Ag3TeSeS2F (Cm)

This crystal was modelled from Cu3TeS3F (R3m) by replacing Cu by Ag, then replacing 33.3% of the S by Se in an ordered pattern.

We optimised the atoms and lattice with plane-wave r2SCAN in VASP, keeping the symmetry. For comparison we relaxed it with the hybrid HSE06 (VASP) and PBEsol (VASP).

Computing times, on virtual CPUs of a shared Intel Xeon server
Method | k-points | One run
r2SCAN (VASP) | 5×5×5 | not given
PBEsol (VASP) | 5×5×5 | not given
SCAN (GPAW) | 5×5×5 | 4.3 min on 8 CPUs
TASK (VASP) | 5×5×5 | not given
HSE06 (VASP) | 2×2×2 | not given
M06-HF (VASP) | 3×3×3 | not given
One run is the wall time to compute the 8-atom cell from scratch, at fixed geometry with those k-points, plus any analysis of its bands, orbitals and charges, which differs between methods. Semilocal runs correct the energies, forces and stresses of HSE06 (VASP) for a coarse k-mesh, and a single run's time leaves them out.

An atom moved by 0.8 Å as the cell relaxed, so its bonds may not be those that it was built with. Spin-orbit coupling is left out of the properties listed below, though the crystal holds Te. The formation energy's elemental references include the S8 molecule. Optical values are for the mean permittivity over polarisations, from direct transitions, broadened by 0.1 eV or more, and lack excitons, local fields and phonons. They have a k-mesh of their own (8×8×8), which can leave them a few per cent off. For HSE06 they come from its own bands, often on a coarser mesh. The onset of absorption is not the band gap. In tests on known crystals, it was typically 23% too low in PBEsol and 8% too low in r2SCAN, but 9% too high with the hybrid HSE06. The HSE06 k-mesh is coarse, which can put its gap about 0.1 eV off.

The crystal is monoclinic (Cm). Its primitive cell in POSCAR format:
Ag3TeSeS2F
1.0
3.6908 2.1606 3.6603
-4.0903 2.3615 3.9528
-0.0258 -4.2767 3.6603
F Se S Ag Te
1 1 2 3 1
Direct
0.3446 0.3133 0.3446
0.9442 0.4795 0.9442
0.9235 0.9332 0.4299
0.4299 0.9332 0.9235
0.2377 0.6656 0.2377
0.0982 0.1562 0.69
0.69 0.1562 0.0982
0.6606 0.6916 0.6606

Property | Method and value
Band gap (eV) | r2SCAN gives 1.16, HSE06 gives 2.13, PBEsol gives 0.56
Formation energy (eV/atom) | r2SCAN gives −0.373, HSE06 gives −0.380, PBEsol gives −0.271
Volume per atom (Å³) | r2SCAN gives 23.83, HSE06 gives 25.20, PBEsol gives 22.56
Onset of strong absorption (10 per μm), in eV | r2SCAN gives 1.87, HSE06 gives 2.73, PBEsol gives 1.45

In r2SCAN the gap is indirect; the valence edge is mainly Ag d and S p. M06-HF typically makes a semiconductor's gap 4.5 eV too wide. The hybrid M06-HF in the program VASP disagrees on the band gap, giving 7.11 eV.

At 0 K, the machine-learned potential SevenNet-0 finds no imaginary vibration in a supercell of 64 atoms.